Relaxed structures: GaAl3S6

Films of GaAl3S6 with (010) faces were cut to different thicknesses. Each has the bulk's composition, and bare surfaces. Indices refer to the conventional cell of the ordered crystal (Cm). The in-plane lattice was held at the bulk's, and all atoms relaxed.

GaAl3S6 (Cm), relaxed in PBEsol (VASP):
{"group": "Cm", "cell": {"a": 15.236, "b": 3.597, "c": 6.956, "beta": 102.89}, "sites": [["Al", "2a", 0.0878, 0, 0.7978], ["Al", "2a", 0.1621, 0.5, 0.3107], ["Al", "2a", 0.3381, 0, 0.6756], ["Ga", "2a", 0.4135, 0.5, 0.1897], ["S", "2a", 0.002, 0.5, 0.2771], ["S", "2a", 0.1715, 0, 0.5594], ["S", "2a", 0.1778, 0, 0.102], ["S", "2a", 0.3209, 0.5, 0.8874], ["S", "2a", 0.3271, 0.5, 0.4322], ["S", "2a", 0.4991, 0, 0.768]]}

The (010) surface of GaAl3S6 (Cm), 3.6 Å film, relaxed in PBEsol (VASP):
20
Lattice="6.9559 0.0002 0 -3.3998 14.8523 0 0 0 14.7988" pbc="T T F"
S 5.252 5.147 5.704
S -1.702 9.771 5.737
S 1.545 4.477 6.463
S 2.013 10.381 6.485
S 1.715 14.523 6.526
S 1.802 0.306 6.559
Al -0.108 6.002 6.915
Ga 3.692 8.813 6.933
Al 3.617 5.122 7.184
Al -0.044 9.721 7.205
Al 1.656 2.295 7.594
Al 1.917 12.548 7.615
Ga 5.392 1.387 7.866
Al -1.808 13.429 7.884
S 0.102 7.732 8.24
S 3.713 2.955 8.314
S 3.415 7.097 8.273
S -0.155 11.903 8.336
S -0.002 2.344 9.062
S 3.552 12.573 9.095

The (010) surface of GaAl3S6 (Cm), 5.4 Å film, relaxed in PBEsol (VASP):
30
Lattice="6.9559 0.0002 0 -3.3998 14.8523 0 0 0 16.5977" pbc="T T F"
S 1.362 3.561 5.182
S 2.171 11.298 5.177
S 5.21 0.174 6.246
S -1.658 14.702 6.276
S 5.059 5.181 6.422
S -1.485 9.673 6.411
Al 1.701 1.993 6.651
Ga 3.36 10.255 6.72
Al 1.893 12.882 6.659
Al 0.183 4.525 6.766
Ga 5.124 0.946 8.299
S -0.013 2.537 8.299
S 3.326 2.511 8.299
Al 3.93 4.813 8.299
S 1.581 5.597 8.299
S 1.951 9.213 8.299
Al -0.361 10.057 8.299
S 0.235 12.364 8.299
S 3.558 12.383 8.299
Al -1.584 13.879 8.299
Al 0.183 4.525 9.832
Al 1.701 1.993 9.946
Ga 3.36 10.255 9.877
Al 1.893 12.882 9.939
S 5.059 5.181 10.175
S -1.485 9.673 10.187
S -1.658 14.702 10.321
S 5.21 0.174 10.352
S 1.362 3.561 11.416
S 2.171 11.298 11.421

The (010) surface of GaAl3S6 (Cm), 7.2 Å film, relaxed in PBEsol (VASP):
40
Lattice="6.9559 0.0002 0 -3.3998 14.8523 0 0 0 18.3965" pbc="T T F"
S -1.012 4.799 6.247
S 4.623 10.078 6.197
S 1.755 14.495 6.245
S 1.783 0.39 6.271
S 2.407 4.408 6.444
S 1.122 10.453 6.444
Al 2.045 2.28 7.349
Al 1.481 12.598 7.336
Ga 2.92 9.399 7.426
Al 0.666 5.41 7.532
Al 4.312 4.96 7.692
Al -0.74 9.687 7.652
Ga 5.44 0.752 8.136
Al -1.906 14.129 8.141
S 3.447 7.27 8.167
S 0.145 7.565 8.174
S 3.398 12.523 8.528
S 0.147 2.401 8.582
S 3.97 2.535 8.585
S -0.444 12.391 8.571
S 1.256 4.965 9.825
S -1.552 9.827 9.815
S 2.27 9.961 9.811
S 5.097 5.097 9.869
S 1.845 0.139 10.222
S 1.747 14.696 10.23
Al -0.206 6.703 10.255
Ga 3.74 8.178 10.26
Al 0.96 2.261 10.745
Al 2.612 12.387 10.704
Al -1.034 12.836 10.865
Ga 4.62 1.972 10.971
Al 0.345 9.707 11.047
Al 3.181 5.172 11.06
S 2.822 3.027 11.952
S 0.707 11.834 11.952
S 0.083 7.816 12.126
S -2.711 12.226 12.15
S 6.322 2.652 12.199
S 3.455 7.069 12.152
